Relaxed structures: Ru2CoAl2

In Ru2CoAl2, every Ru atom was replaced by Cu, Rh, Ir or Pt. Each began in the structure of Ru2CoAl2, and the atoms and the lattice relaxed within its symmetry.

Ru2CoAl2 (I4/mmm), spin-polarized, relaxed in r2SCAN:
{"group": "I4/mmm", "cell": {"a": 3.08, "c": 14.025}, "sites": [["Al", "4e", 0, 0, 0.1929], ["Co", "2a", 0, 0, 0], ["Ru", "4e", 0, 0, 0.3954]]}

Ru2CoAl2 (I4/mmm), spin-polarized, relaxed in r2SCAN+rVV10:
{"group": "I4/mmm", "cell": {"a": 3.073, "c": 13.995}, "sites": [["Al", "4e", 0, 0, 0.193], ["Co", "2a", 0, 0, 0], ["Ru", "4e", 0, 0, 0.3956]]}

Ru2CoAl2 (I4/mmm), spin-polarized, relaxed in HSE06:
{"group": "I4/mmm", "cell": {"a": 3.093, "c": 13.977}, "sites": [["Al", "4e", 0, 0, 0.1925], ["Co", "2a", 0, 0, 0], ["Ru", "4e", 0, 0, 0.3921]]}

Cu2CoAl2 (I4/mmm), spin-polarized, unstable to distortion according to a learned potential, relaxed in r2SCAN:
{"group": "I4/mmm", "cell": {"a": 3.123, "c": 13.167}, "sites": [["Al", "4e", 0, 0, 0.1872], ["Co", "2a", 0, 0, 0], ["Cu", "4e", 0, 0, 0.4029]]}

Cu2CoAl2 (I4/mmm), spin-polarized, unstable to distortion according to a learned potential, relaxed in PBEsol:
{"group": "I4/mmm", "cell": {"a": 3.102, "c": 13.12}, "sites": [["Al", "4e", 0, 0, 0.1859], ["Co", "2a", 0, 0, 0], ["Cu", "4e", 0, 0, 0.404]]}

Cu2CoAl2 (I4/mmm), spin-polarized, unstable to distortion according to a learned potential, relaxed in HSE06:
{"group": "I4/mmm", "cell": {"a": 3.131, "c": 13.669}, "sites": [["Al", "4e", 0, 0, 0.1885], ["Co", "2a", 0, 0, 0], ["Cu", "4e", 0, 0, 0.3998]]}

Ir2CoAl2 (I4/mmm), spin-polarized, unstable to distortion according to a learned potential, relaxed in r2SCAN:
{"group": "I4/mmm", "cell": {"a": 3.17, "c": 13.602}, "sites": [["Al", "4e", 0, 0, 0.1932], ["Co", "2a", 0, 0, 0], ["Ir", "4e", 0, 0, 0.3923]]}

Ir2CoAl2 (I4/mmm), spin-polarized, unstable to distortion according to a learned potential, relaxed in PBEsol:
{"group": "I4/mmm", "cell": {"a": 3.158, "c": 13.416}, "sites": [["Al", "4e", 0, 0, 0.1925], ["Co", "2a", 0, 0, 0], ["Ir", "4e", 0, 0, 0.3948]]}

Ir2CoAl2 (I4/mmm), spin-polarized, unstable to distortion according to a learned potential, relaxed in HSE06:
{"group": "I4/mmm", "cell": {"a": 3.164, "c": 13.839}, "sites": [["Al", "4e", 0, 0, 0.1943], ["Co", "2a", 0, 0, 0], ["Ir", "4e", 0, 0, 0.3902]]}

Pt2CoAl2 (I4/mmm), spin-polarized, unstable to distortion according to a learned potential, relaxed in PBEsol:
{"group": "I4/mmm", "cell": {"a": 3.286, "c": 12.952}, "sites": [["Al", "4e", 0, 0, 0.1901], ["Co", "2a", 0, 0, 0], ["Pt", "4e", 0, 0, 0.393]]}

Pt2CoAl2 (I4/mmm), spin-polarized, unstable to distortion according to a learned potential, relaxed in r2SCAN+rVV10:
{"group": "I4/mmm", "cell": {"a": 3.288, "c": 13.062}, "sites": [["Al", "4e", 0, 0, 0.1907], ["Co", "2a", 0, 0, 0], ["Pt", "4e", 0, 0, 0.3921]]}

Pt2CoAl2 (I4/mmm), spin-polarized, unstable to distortion according to a learned potential, relaxed in HSE06:
{"group": "I4/mmm", "cell": {"a": 3.288, "c": 13.432}, "sites": [["Al", "4e", 0, 0, 0.1924], ["Co", "2a", 0, 0, 0], ["Pt", "4e", 0, 0, 0.3894]]}

Pt2CoAl2 (I4/mmm), held on the lattice of Ru2CoAl2, spin-polarized, relaxed in r2SCAN:
{"group": "I4/mmm", "cell": {"a": 3.08, "c": 14.025}, "sites": [["Al", "4e", 0, 0, 0.1918], ["Co", "2a", 0, 0, 0], ["Pt", "4e", 0, 0, 0.3914]]}

Pt2CoAl2 (I4/mmm), held on the lattice of Ru2CoAl2, spin-polarized, relaxed in PBEsol:
{"group": "I4/mmm", "cell": {"a": 3.052, "c": 14.049}, "sites": [["Al", "4e", 0, 0, 0.1911], ["Co", "2a", 0, 0, 0], ["Pt", "4e", 0, 0, 0.3924]]}

Pt2CoAl2 (I4/mmm), held on the lattice of Ru2CoAl2, spin-polarized, relaxed in HSE06:
{"group": "I4/mmm", "cell": {"a": 3.094, "c": 13.981}, "sites": [["Al", "4e", 0, 0, 0.1928], ["Co", "2a", 0, 0, 0], ["Pt", "4e", 0, 0, 0.3913]]}
